Relaxed structures from a DFT study of interstitial C in GaAs (F-43m)

They can include metastable forms and reference structures, such as a clean host or a free molecule. Learned potentials proposed many of the starting structures, and made any amorphous part.

A periodic cell (As27CGa27, charge +2), relaxed in r2SCAN:
55
Lattice="-8.502 0 8.502 0 8.502 8.502 -8.502 8.502 0" pbc="T T T"
Ga -5.511 5.639 0.127
Ga -0.012 2.717 2.716
Ga -5.689 2.863 2.85
Ga -2.719 5.61 2.899
As -7.086 7.087 4.216
As -9.917 9.868 4.206
As -4.228 4.243 4.254
Ga -5.692 5.642 5.63
Ga -2.964 8.458 5.592
Ga -11.226 11.39 5.618
Ga -5.533 0.131 5.651
Ga -8.495 2.85 5.652
Ga -11.327 5.682 5.673
Ga -8.492 8.497 5.651
Ga -5.737 11.355 5.654
As -7.081 4.219 7.087
As -9.885 7.069 7.069
As -4.332 7.07 7.07
As -12.585 9.941 7.072
As -7.114 9.928 7.075
As -9.905 12.797 7.131
Ga -5.535 2.855 8.377
Ga -2.999 5.58 8.464
Ga -8.486 5.657 8.489
C -16.031 8.459 8.513
Ga -11.23 8.496 8.517
Ga -5.725 8.505 8.494
Ga -0.935 8.492 8.507
Ga -8.488 11.354 8.51
Ga -2.969 11.413 8.531
As -15.381 9.749 9.742
As -9.902 4.215 9.881
As -7.109 7.082 9.92
As -9.88 9.944 9.945
As -4.328 9.929 9.92
As -7.083 12.791 9.917
As -12.582 7.052 9.97
As -12.826 12.704 9.966
As -10.241 15.44 10.062
Ga -5.744 5.656 11.349
Ga -8.484 8.513 11.347
Ga -11.32 11.34 11.334
Ga -8.51 14.192 11.317
Ga -14.03 8.392 11.362
Ga -3.006 8.525 11.414
As -12.803 9.97 12.723
As -15.668 12.747 12.749
As -9.888 7.12 12.798
As -7.081 9.919 12.783
As -9.923 12.767 12.75
As -12.83 15.547 12.801
Ga -16.978 14.291 14.295
As -10.189 10.072 15.441
As -12.804 12.785 15.544
As -15.311 15.744 15.762

A periodic cell (As27CGa27, charge +4), relaxed in r2SCAN:
55
Lattice="-8.502 0 8.502 0 8.502 8.502 -8.502 8.502 0" pbc="T T T"
Ga -5.752 5.761 0.049
Ga -0.086 0.084 0.093
Ga -2.65 2.711 0.103
Ga -2.625 0.196 2.614
Ga -0.118 2.699 2.642
Ga -5.665 2.865 2.85
Ga -8.442 5.644 2.838
Ga -2.862 5.69 2.867
Ga -5.662 8.444 2.861
As -4.238 4.242 4.244
As -7.066 7.044 4.261
As -9.879 9.922 4.302
Ga -8.449 2.825 5.657
Ga -2.846 2.858 5.666
Ga -5.652 5.635 5.659
Ga -11.046 5.695 5.661
Ga -8.475 8.432 5.658
Ga -2.849 8.446 5.666
Ga -5.739 11.027 5.737
Ga -5.773 0.1 5.78
Ga -0.043 5.763 5.753
As -7.06 4.229 7.069
As -4.25 7.046 7.071
As -12.715 9.911 7.08
As -9.889 12.721 7.068
As -9.885 7.133 7.158
As -7.173 9.82 7.172
Ga -2.826 5.644 8.44
Ga -5.653 2.825 8.458
Ga -8.444 5.656 8.45
Ga -5.653 8.438 8.47
Ga -11.351 8.529 8.548
Ga -8.539 11.327 8.542
As -9.907 4.346 9.907
As -12.743 7.079 9.921
As -7.148 7.138 9.886
As -15.513 9.904 9.931
As -4.306 9.935 9.874
As -12.7 12.697 9.855
As -7.072 12.725 9.898
As -9.921 15.502 9.928
As -9.954 9.938 9.959
Ga -5.654 5.694 11.042
Ga -8.54 8.533 11.351
Ga -11.37 11.334 11.375
As -9.912 7.081 12.744
As -7.069 9.912 12.719
As -9.855 12.698 12.715
As -12.746 9.86 12.755
As -12.934 15.33 12.945
As -15.3 12.903 12.978
C -13.757 13.798 13.744
As -12.993 12.907 15.301
As -9.918 9.908 15.52
As -15.67 15.675 15.679

A periodic cell (As27CGa27), relaxed in r2SCAN:
55
Lattice="-8.502 0 8.502 0 8.502 8.502 -8.502 8.502 0" pbc="T T T"
Ga -2.815 2.805 0.015
Ga -2.849 5.683 2.833
Ga -8.805 11.47 3.296
As -4.28 4.261 4.218
As -7.105 7.083 4.171
As -10.074 9.828 4.393
Ga -2.881 2.895 5.685
Ga -5.683 5.671 5.651
Ga -8.485 8.462 5.668
Ga -2.862 8.528 5.691
Ga -5.714 11.363 5.659
Ga -0.074 5.844 5.79
As -12.681 9.83 6.956
As -7.052 4.163 7.07
As -9.86 6.979 7.071
As -4.267 7.083 7.08
As -7.106 9.916 7.071
As -9.943 12.795 7.093
Ga -11.271 8.461 8.416
Ga -14.182 11.009 8.356
Ga -8.456 5.569 8.519
Ga -5.693 8.487 8.484
Ga -8.53 11.339 8.475
Ga -11.348 14.181 8.53
Ga -16.757 8.641 8.634
C -15.286 9.711 9.465
As -12.719 7.049 9.814
As -12.846 12.67 9.813
As -7.11 7.071 9.906
As -9.946 9.913 9.878
As -4.271 9.901 9.904
As -7.1 12.75 9.886
As -9.854 15.658 9.892
As -9.916 4.211 9.976
As -15.191 10.802 10.979
Ga -14.221 8.422 11.121
Ga -5.715 5.602 11.285
Ga -8.529 8.51 11.306
Ga -2.858 8.469 11.296
Ga -11.4 11.337 11.275
Ga -5.689 11.327 11.305
Ga -8.546 14.149 11.303
As -9.963 7.132 12.745
As -12.817 9.904 12.705
As -7.091 9.902 12.72
As -9.944 12.709 12.705
As -12.754 15.504 12.675
As -15.661 12.956 12.931
Ga -5.65 8.444 14.072
Ga -8.521 11.322 14.141
Ga -11.332 14.135 14.135
As -9.865 9.907 15.629
As -12.728 12.72 15.579
As -15.555 15.657 15.615
Ga -14.183 14.134 16.94

A periodic cell (As27CGa27, atomic moments summing to 1.1 μB), relaxed in r2SCAN:
55
Lattice="-8.502 0 8.502 0 8.502 8.502 -8.502 8.502 0" pbc="T T T"
Ga -5.715 5.705 0.012
Ga -8.59 8.564 0.322
Ga -8.409 11.101 2.705
Ga -6.025 8.557 2.878
As -4.259 4.293 4.2
As -9.901 9.882 4.187
As -7.226 7.027 4.303
Ga -2.684 2.933 5.486
Ga -5.668 5.725 5.61
Ga -5.713 0.041 5.707
Ga -8.597 8.481 5.721
Ga -2.869 8.526 5.66
Ga -5.713 11.359 5.661
As -12.562 10.002 6.854
As -7.146 4.342 6.992
As -10.005 7.065 7.125
As -4.286 7.113 7.079
As -7.135 9.921 7.073
As -9.897 12.8 7.053
Ga -5.304 3.256 8.072
Ga -8.542 5.677 8.52
Ga -2.822 5.72 8.459
Ga -11.423 8.536 8.508
Ga -5.713 8.528 8.501
Ga -8.534 11.349 8.49
Ga -2.864 11.356 8.508
As -14.616 9.675 8.931
As -9.88 4.192 9.932
As -7.124 7.104 9.914
As -9.958 9.927 9.902
As -4.287 9.925 9.926
As -12.715 12.837 9.92
As -7.13 12.761 9.925
As -12.863 7.153 9.967
As -10.021 15.536 10.011
C -15.974 9.611 10.257
Ga -11.341 5.695 11.28
Ga -5.732 5.673 11.326
Ga -8.545 8.52 11.335
Ga -11.412 11.287 11.318
Ga -5.699 11.351 11.33
Ga -2.937 8.483 11.385
Ga -8.592 14.092 11.37
As -9.948 7.102 12.747
As -12.877 9.899 12.719
As -15.636 12.695 12.681
As -7.115 9.931 12.751
As -10.008 12.688 12.784
As -12.841 15.566 12.793
Ga -8.475 5.707 14.144
Ga -8.543 11.295 14.188
Ga -11.401 14.15 14.187
As -12.815 12.757 15.616
As -9.925 9.899 15.664
As -15.661 15.671 15.674

A periodic cell (As27CGa27, charge -2), relaxed in r2SCAN:
55
Lattice="-8.502 0 8.502 0 8.502 8.502 -8.502 8.502 0" pbc="T T T"
Ga -5.688 5.716 0.032
Ga -8.502 8.606 0.362
Ga -5.686 2.847 2.858
Ga -6.037 8.608 2.851
As -4.222 4.263 4.235
As -9.847 9.877 4.177
As -7.167 7.029 4.32
Ga -2.662 2.864 5.505
Ga -5.652 5.704 5.627
Ga -8.511 2.819 5.729
Ga -8.571 8.457 5.726
Ga -14.205 8.571 5.805
As -12.557 10.024 6.885
As -7.106 4.369 7.019
As -4.26 7.105 7.086
As -7.116 9.923 7.089
As -9.898 12.775 7.055
As -10 7.089 7.162
Ga -5.417 3.174 8.232
Ga -11.325 2.852 8.513
Ga -8.525 5.685 8.517
Ga -2.801 5.706 8.481
Ga -5.685 8.527 8.516
Ga -11.489 8.564 8.546
Ga -8.532 11.347 8.515
As -14.527 9.619 8.911
As -9.829 4.174 9.949
As -7.106 7.108 9.938
As -9.962 9.926 9.93
As -4.257 9.926 9.946
As -7.114 12.759 9.943
As -12.698 12.873 9.924
As -12.829 7.123 10.02
As -9.99 15.539 9.985
C -15.984 9.557 10.314
Ga -16.833 11.069 11.173
Ga -11.326 5.647 11.267
Ga -11.418 11.315 11.326
Ga -5.685 5.686 11.355
Ga -8.54 8.518 11.369
Ga -8.572 14.121 11.393
Ga -11.396 16.964 11.395
As -12.851 9.887 12.72
As -15.613 12.683 12.673
As -9.923 7.058 12.767
As -7.1 9.929 12.791
As -9.982 12.696 12.8
As -12.828 15.593 12.829
Ga -11.335 8.518 14.167
Ga -14.183 11.355 14.164
Ga -16.921 14.165 14.179
Ga -11.372 14.163 14.202
As -12.793 12.756 15.63
As -9.883 9.887 15.68
As -15.661 15.65 15.683

A periodic cell (As27CGa27, charge -1, atomic moments summing to 0.5 μB), relaxed in r2SCAN:
55
Lattice="-8.502 0 8.502 0 8.502 8.502 -8.502 8.502 0" pbc="T T T"
Ga -2.833 2.847 0.017
Ga -5.698 5.714 0.025
Ga -8.539 8.535 0.362
Ga -5.686 2.85 2.852
Ga -6.025 8.547 2.863
As -4.231 4.28 4.22
As -9.859 9.884 4.183
As -7.185 7.025 4.327
Ga -2.675 2.886 5.501
Ga -5.652 5.703 5.63
Ga -8.506 2.794 5.742
Ga -8.573 8.477 5.727
Ga -2.845 8.52 5.675
Ga -5.688 11.352 5.665
Ga -14.192 8.551 5.767
As -12.558 10.022 6.889
As -7.101 4.35 7.024
As -9.982 7.074 7.147
As -4.267 7.104 7.093
As -7.116 9.924 7.091
As -9.894 12.781 7.056
Ga -5.345 3.233 8.233
Ga -8.518 5.674 8.526
Ga -2.797 5.712 8.474
Ga -11.425 8.547 8.516
Ga -5.69 8.525 8.518
Ga -8.526 11.351 8.511
As -14.573 9.676 8.901
As -9.852 4.185 9.946
As -7.104 7.104 9.937
As -9.95 9.93 9.927
As -4.265 9.924 9.946
As -7.117 12.763 9.944
As -12.836 7.148 9.983
As -12.666 12.883 9.957
As -10.003 15.524 10.015
C -15.953 9.569 10.267
Ga -16.85 11.076 11.181
Ga -11.33 5.686 11.281
Ga -11.399 11.302 11.348
Ga -5.695 5.686 11.359
Ga -8.528 8.522 11.36
Ga -8.574 14.1 11.403
Ga -11.406 16.979 11.4
As -12.861 9.88 12.723
As -15.614 12.687 12.682
As -9.927 7.086 12.763
As -7.093 9.927 12.785
As -9.974 12.679 12.824
As -12.816 15.583 12.826
Ga -16.95 14.182 14.165
Ga -11.375 14.151 14.209
As -12.798 12.751 15.632
As -9.893 9.873 15.695
As -15.658 15.649 15.673

A periodic cell (As27CGa27, charge +1, atomic moments summing to 0.6 μB), relaxed in r2SCAN:
55
Lattice="-8.502 0 8.502 0 8.502 8.502 -8.502 8.502 0" pbc="T T T"
Ga -5.549 5.636 0.096
Ga -5.57 8.413 2.847
Ga -5.7 2.865 2.867
As -7.082 7.083 4.226
As -9.908 9.882 4.201
As -4.222 4.249 4.258
Ga -5.694 5.638 5.641
Ga -8.496 8.496 5.649
Ga -2.961 8.48 5.6
Ga -11.22 11.393 5.632
Ga -5.721 11.351 5.642
Ga -8.503 2.836 5.678
Ga -11.332 5.677 5.666
Ga -14.048 8.6 5.662
As -7.076 4.222 7.089
As -9.895 7.072 7.071
As -4.327 7.079 7.07
As -7.112 9.934 7.072
As -12.597 9.962 7.058
As -9.89 12.82 7.124
Ga -14.075 11.326 8.417
Ga -2.983 5.598 8.476
Ga -8.493 5.652 8.49
C -16.005 8.406 8.528
Ga -11.263 8.502 8.509
Ga -5.726 8.507 8.498
Ga -0.892 8.491 8.502
Ga -8.493 11.36 8.512
Ga -2.974 11.409 8.523
As -15.365 9.74 9.75
As -9.909 4.213 9.884
As -7.112 7.082 9.926
As -9.89 9.942 9.939
As -4.334 9.939 9.928
As -12.817 12.709 9.943
As -7.084 12.789 9.928
As -12.613 7.05 9.96
As -10.229 15.462 10.061
Ga -8.498 2.703 11.196
Ga -5.727 5.649 11.343
Ga -11.331 11.343 11.333
Ga -8.516 14.196 11.321
Ga -11.234 5.627 11.392
Ga -8.49 8.52 11.357
Ga -2.994 8.531 11.408
As -12.805 9.952 12.712
As -15.662 12.74 12.736
As -9.892 7.12 12.803
As -7.079 9.923 12.792
As -9.919 12.756 12.756
As -12.815 15.557 12.782
Ga -16.945 14.304 14.29
As -10.187 10.063 15.464
As -12.803 12.78 15.546
As -15.28 15.724 15.736

A periodic cell (As27CGa27, charge +3, atomic moments summing to 0.5 μB), relaxed in r2SCAN:
55
Lattice="-8.502 0 8.502 0 8.502 8.502 -8.502 8.502 0" pbc="T T T"
Ga -5.733 5.742 0.016
Ga -0.066 0.068 0.07
Ga -2.716 2.738 0.055
Ga -2.728 0.07 2.74
Ga -0.012 2.761 2.761
Ga -5.66 2.855 2.839
Ga -8.45 5.657 2.819
Ga -2.844 5.667 2.844
Ga -5.66 8.449 2.835
As -4.237 4.243 4.244
As -7.067 7.054 4.252
As -9.89 9.915 4.294
Ga -8.461 2.828 5.657
Ga -2.835 2.85 5.663
Ga -5.654 5.644 5.655
Ga -11.08 5.704 5.666
Ga -0.025 5.743 5.732
Ga -8.482 8.451 5.653
Ga -2.836 8.452 5.657
Ga -5.731 11.041 5.722
Ga -5.751 0.08 5.754
As -7.065 4.234 7.07
As -4.246 7.055 7.068
As -12.72 9.917 7.076
As -9.895 12.731 7.068
As -9.881 7.131 7.151
As -7.163 9.828 7.167
Ga -5.658 2.823 8.466
Ga -8.468 5.642 8.469
Ga -2.817 5.659 8.453
Ga -11.35 8.529 8.539
Ga -5.644 8.456 8.479
Ga -8.532 11.338 8.534
As -9.897 4.292 9.917
As -12.737 7.067 9.911
As -7.146 7.138 9.878
As -15.531 9.906 9.926
As -4.288 9.914 9.9
As -12.715 12.718 9.862
As -7.064 12.731 9.896
As -9.915 15.532 9.921
As -9.95 9.943 9.95
Ga -5.667 5.706 11.08
Ga -8.535 8.533 11.348
Ga -11.365 11.349 11.365
As -9.91 7.072 12.735
As -12.742 9.864 12.741
As -7.071 9.919 12.723
As -9.861 12.718 12.716
As -15.342 12.866 12.947
As -12.918 15.372 12.929
C -13.8 13.827 13.791
As -12.946 12.864 15.329
As -9.919 9.907 15.528
As -15.658 15.667 15.654

A periodic cell (As27CGa27, charge +2), relaxed in r2SCAN:
55
Lattice="-8.502 0 8.502 0 8.502 8.502 -8.502 8.502 0" pbc="T T T"
Ga -11.305 8.48 2.855
C -3.479 4.258 4.209
As -7.131 7.155 4.217
As -9.863 9.925 4.199
As -5.234 4.193 4.29
Ga -2.696 2.923 5.582
Ga -8.515 2.845 5.669
Ga -11.313 5.674 5.678
Ga -14.091 8.506 5.678
Ga -8.538 8.543 5.714
Ga -5.975 5.98 5.997
As -12.692 10 7.017
As -9.923 7.091 7.107
As -4.19 7.108 7.118
As -7.056 9.918 7.086
As -9.857 12.822 7.1
As -7.136 4.233 7.172
Ga -11.291 2.855 8.477
Ga -14.079 5.689 8.512
Ga -16.931 8.524 8.509
Ga -11.344 8.506 8.506
Ga -5.662 8.488 8.506
Ga -14.097 11.349 8.504
Ga -8.53 11.281 8.469
Ga -11.312 14.164 8.544
Ga -8.531 5.694 8.554
As -9.852 4.201 9.922
As -7.057 7.067 9.935
As -15.497 9.914 9.918
As -9.918 9.901 9.922
As -4.185 9.875 9.875
As -12.721 12.756 9.941
As -7.118 12.807 9.867
As -9.884 15.618 9.903
As -12.666 7.018 10.003
Ga -5.951 10.996 11.014
Ga -8.531 8.443 11.306
Ga -14.089 8.504 11.34
Ga -16.903 11.329 11.324
Ga -11.312 11.33 11.341
Ga -8.545 14.177 11.35
Ga -11.146 5.581 11.405
Ga -14.137 14.166 11.354
As -9.862 7.079 12.815
As -7.125 9.837 12.785
As -12.719 9.928 12.768
As -15.538 12.752 12.768
As -9.914 12.75 12.762
As -12.718 15.582 12.758
Ga -11.3 8.528 14.161
Ga -14.133 11.344 14.18
Ga -16.897 14.2 14.193
As -9.879 9.907 15.602
As -12.715 12.753 15.59
As -15.503 15.61 15.616

A periodic cell (As27CGa27, charge +1, atomic moments summing to 0.6 μB), relaxed in r2SCAN:
55
Lattice="-8.502 0 8.502 0 8.502 8.502 -8.502 8.502 0" pbc="T T T"
Ga -2.818 0.096 2.725
Ga -5.715 8.339 2.756
As -4.255 4.235 4.21
As -9.91 9.945 4.205
As -7.14 7.017 4.251
Ga -5.683 11.179 5.541
Ga -5.737 0.097 5.647
Ga -2.834 2.842 5.633
Ga -5.684 5.618 5.642
Ga -11.351 6.485 5.618
Ga -2.827 8.396 5.636
Ga -8.437 8.596 5.615
As -7.109 4.2 7.054
As -4.26 7.016 7.066
As -12.76 9.941 7.061
As -7.054 9.932 7.087
As -9.911 12.734 7.057
As -9.789 7.306 7.175
Ga -5.691 2.807 8.492
Ga -8.516 5.622 8.452
Ga -5.666 8.451 8.459
Ga -11.349 8.591 8.531
Ga -2.73 11.179 8.483
Ga -8.485 11.353 8.484
Ga -11.342 14.117 8.486
Ga -8.444 16.842 8.52
As -12.716 7.02 9.834
As -4.288 9.936 9.842
As -9.912 4.198 9.858
As -7.086 7.045 9.877
As -15.578 9.84 9.887
As -9.881 9.93 9.913
As -12.751 12.697 9.912
As -7.08 12.788 9.88
As -9.948 15.522 9.936
Ga -8.473 2.806 11.274
Ga -11.323 5.617 11.283
Ga -8.505 8.45 11.299
Ga -11.426 11.177 11.288
Ga -5.681 11.353 11.281
Ga -14.165 14.119 11.3
Ga -8.63 14.083 11.428
As -12.902 15.818 12.568
As -9.898 7.016 12.705
As -12.79 9.727 12.681
As -7.118 9.934 12.675
As -15.555 12.698 12.715
As -10.066 12.425 12.877
C -11.334 13.085 14.126
Ga -16.981 14.116 14.126
Ga -8.476 11.179 14.233
As -12.588 12.428 15.393
As -15.529 15.522 15.517
As -9.866 9.725 15.596
Ga -14.035 14.09 16.838

A periodic cell (As27CGa27), relaxed in r2SCAN:
55
Lattice="-8.502 0 8.502 0 8.502 8.502 -8.502 8.502 0" pbc="T T T"
Ga -0.048 2.798 2.823
Ga -5.697 8.479 2.829
Ga -2.95 5.578 2.863
As -7.102 7.048 4.245
As -4.349 4.136 4.255
As -9.924 9.886 4.275
Ga -8.457 2.817 5.691
Ga -11.296 5.638 5.702
Ga -5.714 5.609 5.658
Ga -8.498 8.463 5.684
Ga -11.377 11.286 5.677
Ga -8.56 14.119 5.715
As -4.121 6.973 6.935
As -9.91 7.08 7.136
As -12.821 9.878 7.07
As -7.047 9.876 7.075
As -9.922 12.641 7.122
As -7.136 4.324 7.181
Ga -5.327 8.545 8.211
Ga -5.717 2.817 8.481
Ga -11.275 2.872 8.486
Ga -11.397 8.482 8.488
Ga -0.024 8.474 8.493
Ga -8.486 11.24 8.544
Ga -11.317 14.116 8.508
Ga -5.693 14.137 8.492
Ga -8.51 5.765 8.719
As -12.792 7.046 9.923
As -9.967 9.848 9.931
As -15.615 9.895 9.915
As -4.166 9.989 9.872
As -12.781 12.713 9.9
As -7.099 12.712 9.921
As -9.927 15.553 9.921
As -9.955 4.25 9.951
C -7.808 6.939 10.135
As -6.202 7.815 10.274
Ga -8.755 8.238 11.349
Ga -2.832 8.498 11.32
Ga -5.744 11.222 11.316
Ga -11.342 11.317 11.345
Ga -8.524 14.125 11.34
Ga -14.133 14.096 11.402
As -7.211 9.796 12.69
As -12.777 9.908 12.739
As -15.645 12.739 12.747
As -10.075 6.963 12.845
As -9.914 12.713 12.778
As -12.702 15.567 12.806
Ga -11.326 8.525 14.145
Ga -5.733 8.475 14.128
Ga -14.178 11.341 14.154
As -9.905 9.922 15.58
As -12.751 12.736 15.583
As -15.617 15.549 15.583

A periodic cell (As27CGa27), relaxed in r2SCAN:
55
Lattice="-8.502 0 8.502 0 8.502 8.502 -8.502 8.502 0" pbc="T T T"
Ga -5.644 3.068 2.908
Ga -8.527 5.787 2.852
Ga -8.516 11.296 2.858
As -4.175 4.335 4.28
As -7.063 7.133 4.309
As -9.935 9.884 4.283
Ga -11.305 5.728 5.625
Ga -5.7 5.598 5.651
Ga -11.334 11.337 5.676
Ga -8.407 8.539 5.824
As -7.103 4.129 7.037
As -4.144 6.935 6.974
As -9.934 12.831 7.021
As -9.876 7.055 7.123
As -12.726 9.886 7.073
As -6.975 10.127 7.327
Ga -8.632 5.413 8.45
Ga -14.174 5.777 8.501
Ga -5.705 7.636 8.525
Ga -11.285 8.508 8.519
Ga -14.16 11.274 8.499
Ga -8.577 11.545 8.491
Ga -11.317 14.103 8.533
C -6.163 9.438 9.039
As -4.474 10.161 9.814
As -12.707 7.11 9.945
As -15.596 9.893 9.931
As -9.807 9.932 9.871
As -12.698 12.636 9.941
As -7.104 12.901 9.935
As -9.98 15.645 9.897
As -10.03 4.141 9.963
As -7.192 6.588 10.003
Ga -7.634 8.966 10.49
Ga -2.983 8.563 11.242
Ga -14.142 8.515 11.35
Ga -11.239 5.771 11.411
Ga -11.24 11.265 11.361
Ga -14.12 13.935 11.451
As -9.746 7.279 12.58
As -7.009 9.952 12.647
As -9.898 12.783 12.733
As -12.79 15.57 12.705
As -12.713 9.9 12.782
As -15.621 12.654 12.864
Ga -8.576 5.771 14.074
Ga -11.24 8.426 14.07
Ga -5.674 8.518 14.127
Ga -8.523 11.265 14.073
Ga -14.073 11.347 14.226
As -9.946 9.899 15.542
As -15.609 15.619 15.538
As -12.736 12.873 15.567
Ga -11.382 11.355 16.898
Ga -8.514 8.518 16.975

A periodic cell (As27CGa27, atomic moments summing to 1.1 μB), relaxed in r2SCAN:
55
Lattice="-8.502 0 8.502 0 8.502 8.502 -8.502 8.502 0" pbc="T T T"
Ga -0.008 2.832 2.826
Ga -5.665 8.486 2.837
Ga -8.493 5.646 2.855
Ga -2.943 5.588 2.875
Ga -11.311 8.484 2.853
As -4.359 4.177 4.296
As -7.079 7.074 4.266
As -9.911 9.923 4.268
Ga -8.451 2.781 5.682
Ga -11.279 5.614 5.714
Ga -5.717 5.65 5.729
Ga -0.004 5.663 5.662
Ga -8.509 8.476 5.664
Ga -2.839 8.484 5.682
Ga -11.358 11.32 5.679
As -4.195 7.049 7.06
As -9.944 7.098 7.087
As -12.818 9.921 7.067
As -7.096 9.928 7.051
As -9.91 12.727 7.078
As -7.158 4.301 7.194
Ga -5.45 8.674 8.32
Ga -5.694 2.845 8.522
Ga -11.393 8.509 8.473
Ga -8.504 11.322 8.506
Ga -5.675 14.143 8.511
Ga -11.299 14.15 8.519
Ga -8.493 16.987 8.508
Ga -8.693 5.702 8.638
As -12.761 7.064 9.919
As -15.591 9.908 9.936
As -9.955 9.91 9.882
As -4.183 9.944 9.944
As -12.657 12.661 9.928
As -7.093 12.723 9.931
As -9.897 15.573 9.938
As -10.021 4.183 9.965
As -6.303 7.178 9.967
C -8.137 6.923 10.063
Ga -8.781 8.316 11.266
Ga -5.729 11.25 11.341
Ga -11.289 11.277 11.364
Ga -13.905 14.04 11.466
As -7.19 9.763 12.643
As -15.583 12.777 12.719
As -10.05 6.999 12.816
As -12.757 9.9 12.765
As -9.88 12.706 12.776
As -12.661 15.579 12.855
Ga -5.716 8.49 14.141
Ga -14.182 11.354 14.138
As -9.911 9.892 15.594
As -12.758 12.732 15.591
As -15.587 15.557 15.59
Ga -11.324 11.317 16.988

A periodic cell (As27CGa27, charge -2), relaxed in r2SCAN:
55
Lattice="-8.502 0 8.502 0 8.502 8.502 -8.502 8.502 0" pbc="T T T"
Ga -5.651 5.648 0.1
Ga -11.127 8.682 2.812
Ga -5.658 2.851 2.853
Ga -5.656 8.425 2.866
As -4.196 4.248 4.262
As -7.138 7.038 4.255
As -9.737 9.988 4.293
Ga -5.607 0.168 5.636
Ga -5.657 5.66 5.657
Ga -11.251 11.351 5.673
Ga -8.597 8.348 5.769
Ga -5.72 10.954 6.041
As -7.14 4.273 7.033
As -10.144 6.9 6.95
As -9.695 12.721 7.012
As -4.194 7.067 7.073
As -12.65 9.94 7.111
As -7.204 9.659 7.317
Ga -11.08 14.207 8.298
Ga -5.606 2.92 8.389
Ga -8.555 5.763 8.425
Ga -11.161 8.472 8.504
Ga -16.854 8.56 8.494
Ga -11.25 2.838 8.56
Ga -5.616 8.385 8.616
Ga -8.577 11.209 8.646
As -12.585 12.896 9.575
As -12.676 7.081 9.941
As -4.21 9.932 9.933
As -15.428 9.979 9.921
As -9.823 15.651 9.866
As -9.795 4.248 9.964
As -7.091 7.021 9.973
As -7.134 12.739 9.962
As -10.106 9.995 10.077
Ga -5.288 5.919 11.096
Ga -8.533 8.555 11.258
Ga -11.256 5.659 11.356
Ga -16.798 11.388 11.398
Ga -8.609 14.125 11.369
Ga -12.19 11.716 11.651
C -13.63 12.989 12.393
As -7.139 9.973 12.739
As -10.142 12.738 12.689
As -12.638 15.936 12.668
As -9.778 7.036 12.772
As -12.805 9.744 12.916
As -15.333 12.48 13.05
Ga -12.194 13.771 13.682
Ga -8.62 11.422 14.09
Ga -11.219 8.432 14.186
Ga -16.754 14.152 14.158
As -9.865 9.921 15.601
As -15.422 15.637 15.587
As -12.842 12.61 15.738

A periodic cell (As27CGa27, atomic moments summing to 1.1 μB), relaxed in r2SCAN:
55
Lattice="-8.502 0 8.502 0 8.502 8.502 -8.502 8.502 0" pbc="T T T"
Ga -5.705 8.357 2.758
As -4.267 4.238 4.2
As -7.149 7.02 4.22
As -9.912 9.946 4.207
Ga -2.836 2.856 5.63
Ga -5.695 5.637 5.629
Ga -11.342 6.429 5.625
Ga -2.826 8.414 5.637
Ga -8.433 8.582 5.606
Ga -5.668 11.192 5.578
As -7.113 4.199 7.037
As -4.261 7.021 7.064
As -12.759 9.943 7.054
As -7.064 9.92 7.08
As -9.903 12.738 7.062
As -9.797 7.3 7.165
Ga -8.525 5.615 8.443
Ga -5.689 2.818 8.486
Ga -5.668 8.453 8.464
Ga -11.357 8.579 8.531
Ga -2.776 11.193 8.472
Ga -8.472 11.353 8.496
Ga -11.327 14.138 8.495
Ga -8.453 16.854 8.513
As -12.739 7.021 9.821
As -9.93 4.199 9.856
As -7.086 7.03 9.877
As -15.582 9.855 9.885
As -9.886 9.917 9.903
As -4.285 9.922 9.86
As -12.737 12.699 9.91
As -7.088 12.811 9.88
As -9.922 15.522 9.954
Ga -2.813 8.58 11.23
Ga -8.478 2.818 11.277
Ga -11.337 5.636 11.275
Ga -8.5 8.451 11.297
Ga -11.39 11.19 11.294
Ga -5.701 11.356 11.265
Ga -14.154 14.114 11.31
Ga -8.616 14.007 11.422
As -12.885 15.801 12.587
As -9.899 7.02 12.707
As -12.784 9.752 12.684
As -7.104 9.918 12.682
As -15.553 12.698 12.727
As -10.039 12.477 12.839
C -11.329 13.037 14.126
Ga -16.969 14.135 14.14
Ga -5.74 8.578 14.158
Ga -8.492 11.19 14.189
As -12.62 12.485 15.421
As -9.872 9.752 15.595
As -15.514 15.517 15.551
Ga -14.04 14.005 16.856
